Orthorhombic Ce2Ag2O2TeS from first principles

This crystal was modelled from CeCuOTe (P4/nmm) by replacing 50% of the Te by S in an ordered pattern, then replacing Cu by Ag.

Structure relaxed by PBEsol in the program VASP. Also run on that structure: r2SCAN+SOC (VASP). Relaxed separately: the machine-learned potential MACE-MPA-0.

Computing times, on virtual CPUs of a shared Intel Xeon server
Method | k-points | One run
PBEsol (VASP) | 5×5×5 | 8.5 min on 16 CPUs
r2SCAN (VASP) | 5×5×5 | 30 min on 16 CPUs
r2SCAN+SOC (VASP) | 5×5×5 | 57 min on 16 CPUs
HSE06 (VASP) | 3×3×3 | 93 min on 16 CPUs
HSEsol (VASP) | 3×3×3 | 96 min on 16 CPUs
MACE-MPA-0 | n/a | under 1 s on 1 CPU
One run is the wall time to compute the 16-atom cell from scratch, at fixed geometry with those k-points, plus any analysis of its bands, orbitals and charges, which differs between methods.

A machine-learned potential finds that this structure, once disturbed, distorts and gains at least 31 meV per atom. The formation energy's elemental references include the S8 molecule. The density of states is a broadened average over interpolated bands, and can be 20% or more from the value at the Fermi level itself. The spins were started parallel, and another order may lie lower.

The crystal is orthorhombic (Imma). Its primitive cell in extended XYZ format, in Å:
16
Lattice="-4.028 4.028 0 -3.9983 -3.9983 0 4.0131 -0.0148 9.3448" pbc="T T T"
O -0.005 -0.005 4.672
O -4.008 0.02 4.672
O -1.994 -1.994 4.672
O -2.019 2.009 4.672
Ag -0.05 0.05 0
Ag -3.963 -0.035 0
Ag -2.049 -1.949 0
Ag -1.964 1.964 0
S 2.007 -0.007 7.359
S -4.006 -1.992 1.986
Te -2.007 0.007 7.465
Te -4.021 2.021 1.88
Ce -6.02 0.022 3.495
Ce -2.007 0.007 3.456
Ce -0.007 2.007 5.849
Ce 0.007 -2.007 5.889

At 0 K, MACE-MPA-0 finds it unstable, with imaginary vibration at the zone centre (down to 37i cm⁻¹).

Method | Formation energy (eV/atom) | Spin moment per atom (μB) | Volume per atom (Å³) | Density of states within 0.4 eV of E_F (states/eV per atom)
PBEsol | −1.837 | 0.25 | 18.81 | n/a
r2SCAN+SOC | n/a | 0.24 | n/a | 0.83
MACE-MPA-0 | −1.892 | n/a | 19.98 | n/a

It has no band gap in PBEsol.